Relaxed structures: TiFe

In TiFe, every Fe atom was replaced by Ni, Ru or Pt. Each began in the structure of TiFe, and the atoms and the lattice relaxed within its symmetry.

TiFe (Pm-3m), relaxed in revPBE (SIESTA):
{"group": "Pm-3m", "cell": {"a": 2.98}, "sites": [["Fe", "1b", 0.5, 0.5, 0.5], ["Ti", "1a", 0, 0, 0]]}

TiNi (Pm-3m), unstable to distortion according to a learned potential, relaxed in revPBE (SIESTA):
{"group": "Pm-3m", "cell": {"a": 3.028}, "sites": [["Ni", "1b", 0.5, 0.5, 0.5], ["Ti", "1a", 0, 0, 0]]}

TiPt (Pm-3m), unstable to distortion according to a learned potential, relaxed in revPBE (SIESTA):
{"group": "Pm-3m", "cell": {"a": 3.199}, "sites": [["Pt", "1b", 0.5, 0.5, 0.5], ["Ti", "1a", 0, 0, 0]]}

TiPt (Pm-3m), held on the lattice of TiFe, relaxed in PBE (VASP):
{"group": "Pm-3m", "cell": {"a": 2.95}, "sites": [["Pt", "1b", 0.5, 0.5, 0.5], ["Ti", "1a", 0, 0, 0]]}

TiPt (Pm-3m), held on the lattice of TiFe, relaxed in revPBE (SIESTA):
{"group": "Pm-3m", "cell": {"a": 2.98}, "sites": [["Pt", "1b", 0.5, 0.5, 0.5], ["Ti", "1a", 0, 0, 0]]}
